Relaxed structures: Ti3GaN

In Ti3GaN, every Ga atom was replaced by Al or In. Each began in the structure of Ti3GaN, and the atoms and the lattice relaxed within its symmetry.

Ti3GaN (P4/mbm), relaxed in PBEsol:
{"group": "P4/mbm", "cell": {"a": 5.656, "c": 4.182}, "sites": [["Ga", "2d", 0, 0.5, 0], ["N", "2b", 0, 0, 0.5], ["Ti", "2a", 0, 0, 0], ["Ti", "4h", 0.2101, 0.7101, 0.5]]}

Ti3AlN (P4/mbm), relaxed in PBEsol:
{"group": "P4/mbm", "cell": {"a": 5.728, "c": 4.147}, "sites": [["Al", "2d", 0, 0.5, 0], ["N", "2b", 0, 0, 0.5], ["Ti", "2a", 0, 0, 0], ["Ti", "4h", 0.2216, 0.7216, 0.5]]}

Ti3AlN (P4/mbm), relaxed in r2SCAN:
{"group": "P4/mbm", "cell": {"a": 5.73, "c": 4.222}, "sites": [["Al", "2d", 0, 0.5, 0], ["N", "2b", 0, 0, 0.5], ["Ti", "2a", 0, 0, 0], ["Ti", "4h", 0.2178, 0.7178, 0.5]]}

Ti3AlN (P4/mbm), held on the lattice of Ti3GaN, relaxed in PBEsol:
{"group": "P4/mbm", "cell": {"a": 5.656, "c": 4.182}, "sites": [["Al", "2d", 0, 0.5, 0], ["N", "2b", 0, 0, 0.5], ["Ti", "2a", 0, 0, 0], ["Ti", "4h", 0.2188, 0.7188, 0.5]]}

Ti3AlN (P4/mbm), held on the lattice of Ti3GaN, relaxed in r2SCAN:
{"group": "P4/mbm", "cell": {"a": 5.65, "c": 4.28}, "sites": [["Al", "2d", 0, 0.5, 0], ["N", "2b", 0, 0, 0.5], ["Ti", "2a", 0, 0, 0], ["Ti", "4h", 0.2138, 0.7138, 0.5]]}
